Relaxed structures: In2Al4AsP3Sb2

In In2Al4AsP3Sb2, every Al atom was replaced by B or Ga. Each began in the structure of In2Al4AsP3Sb2, and the atoms and the lattice relaxed within its symmetry.

In2Al4AsP3Sb2 (C2), relaxed in r2SCAN (our DFT code):
{"group": "C2", "cell": {"a": 5.866, "b": 17.623, "c": 5.866, "beta": 90.46}, "sites": [["Al", "4c", 0.2454, 0.7446, 0.7449], ["Al", "4c", 0.2499, 0.0993, 0.7525], ["As", "2a", 0, 0.3186, 0], ["In", "4c", 0.2454, 0.9058, 0.2559], ["P", "2a", 0, 0.6731, 0], ["P", "2b", 0, 0.1723, 0.5], ["P", "2b", 0, 0.818, 0.5], ["Sb", "2a", 0, 0.0087, 0], ["Sb", "2b", 0, 0.5098, 0.5]]}

In2Al4AsP3Sb2 (C2), relaxed in r2SCAN+D4 (VASP):
{"group": "C2", "cell": {"a": 5.847, "b": 17.55, "c": 5.846, "beta": 90.47}, "sites": [["Al", "4c", 0.2452, 0.7445, 0.7447], ["Al", "4c", 0.2499, 0.0997, 0.7527], ["As", "2a", 0, 0.3183, 0], ["In", "4c", 0.2455, 0.9057, 0.2561], ["P", "2a", 0, 0.6732, 0], ["P", "2b", 0, 0.1724, 0.5], ["P", "2b", 0, 0.8178, 0.5], ["Sb", "2a", 0, 0.0087, 0], ["Sb", "2b", 0, 0.5099, 0.5]]}

In2Al4AsP3Sb2 (C2), relaxed in LDA (CP2K):
{"group": "C2", "cell": {"a": 5.812, "b": 17.392, "c": 5.812, "beta": 90.39}, "sites": [["Al", "4c", 0.2453, 0.7447, 0.7448], ["Al", "4c", 0.2499, 0.099, 0.7528], ["As", "2a", 0, 0.3187, 0], ["In", "4c", 0.2453, 0.9061, 0.2562], ["P", "2a", 0, 0.6731, 0], ["P", "2b", 0, 0.1721, 0.5], ["P", "2b", 0, 0.8182, 0.5], ["Sb", "2a", 0, 0.0086, 0], ["Sb", "2b", 0, 0.5098, 0.5]]}

In2Ga4AsP3Sb2 (C2), relaxed in PBEsol (our DFT code):
{"group": "C2", "cell": {"a": 5.822, "b": 17.631, "c": 5.822, "beta": 90.5}, "sites": [["As", "2b", 0, 0.8196, 0.5], ["Ga", "4c", 0.2454, 0.2442, 0.2446], ["Ga", "4c", 0.2499, 0.0989, 0.7468], ["In", "4c", 0.2447, 0.406, 0.757], ["P", "2a", 0, 0.3185, 0], ["P", "2a", 0, 0.6716, 0], ["P", "2b", 0, 0.1726, 0.5], ["Sb", "2a", 0, 0.0105, 0], ["Sb", "2b", 0, 0.5091, 0.5]]}

In2Ga4AsP3Sb2 (C2), relaxed in r2SCAN+D4 (VASP):
{"group": "C2", "cell": {"a": 5.816, "b": 17.62, "c": 5.818, "beta": 90.42}, "sites": [["As", "2b", 0, 0.8192, 0.5], ["Ga", "4c", 0.245, 0.2443, 0.244], ["Ga", "4c", 0.2498, 0.5989, 0.254], ["In", "4c", 0.2456, 0.4061, 0.7568], ["P", "2a", 0, 0.3186, 0], ["P", "2a", 0, 0.6715, 0], ["P", "2b", 0, 0.1727, 0.5], ["Sb", "2a", 0, 0.0106, 0], ["Sb", "2b", 0, 0.5089, 0.5]]}

In2Ga4AsP3Sb2 (C2), relaxed in HSE06 (our DFT code):
{"group": "C2", "cell": {"a": 5.846, "b": 17.705, "c": 5.846, "beta": 90.42}, "sites": [["As", "2a", 0, 0.3199, 0], ["Ga", "4c", 0.2455, 0.7444, 0.7448], ["Ga", "4c", 0.2498, 0.5985, 0.2471], ["In", "4c", 0.2447, 0.9063, 0.2566], ["P", "2a", 0, 0.6724, 0], ["P", "2b", 0, 0.1715, 0.5], ["P", "2b", 0, 0.8189, 0.5], ["Sb", "2a", 0, 0.0089, 0], ["Sb", "2b", 0, 0.51, 0.5]]}

In2Ga4AsP3Sb2 (C2), relaxed in LDA (CP2K):
{"group": "C2", "cell": {"a": 5.783, "b": 17.49, "c": 5.783, "beta": 90.46}, "sites": [["As", "2b", 0, 0.8197, 0.5], ["Ga", "4c", 0.2454, 0.2442, 0.2446], ["Ga", "4c", 0.2499, 0.0986, 0.7467], ["In", "4c", 0.2448, 0.4063, 0.757], ["P", "2a", 0, 0.3186, 0], ["P", "2a", 0, 0.6714, 0], ["P", "2b", 0, 0.1725, 0.5], ["Sb", "2a", 0, 0.0105, 0], ["Sb", "2b", 0, 0.5091, 0.5]]}

In2Ga4AsP3Sb2 (C2), held on the lattice of In2Al4AsP3Sb2, relaxed in r2SCAN (our DFT code):
{"group": "C2", "cell": {"a": 5.866, "b": 17.623, "c": 5.866, "beta": 90.46}, "sites": [["As", "2b", 0, 0.8195, 0.5], ["Ga", "4c", 0.2455, 0.2443, 0.2449], ["Ga", "4c", 0.2498, 0.0987, 0.7471], ["In", "4c", 0.2448, 0.4062, 0.7565], ["P", "2a", 0, 0.3184, 0], ["P", "2a", 0, 0.6716, 0], ["P", "2b", 0, 0.1726, 0.5], ["Sb", "2a", 0, 0.0104, 0], ["Sb", "2b", 0, 0.5092, 0.5]]}

In2Ga4AsP3Sb2 (C2), held on the lattice of In2Al4AsP3Sb2, relaxed in PBEsol (our DFT code):
{"group": "C2", "cell": {"a": 5.856, "b": 17.518, "c": 5.856, "beta": 90.43}, "sites": [["As", "2a", 0, 0.3195, 0], ["Ga", "4c", 0.2454, 0.7442, 0.7446], ["Ga", "4c", 0.2499, 0.599, 0.2469], ["In", "4c", 0.2447, 0.906, 0.2569], ["P", "2a", 0, 0.6727, 0], ["P", "2b", 0, 0.1716, 0.5], ["P", "2b", 0, 0.8184, 0.5], ["Sb", "2a", 0, 0.0091, 0], ["Sb", "2b", 0, 0.5104, 0.5]]}
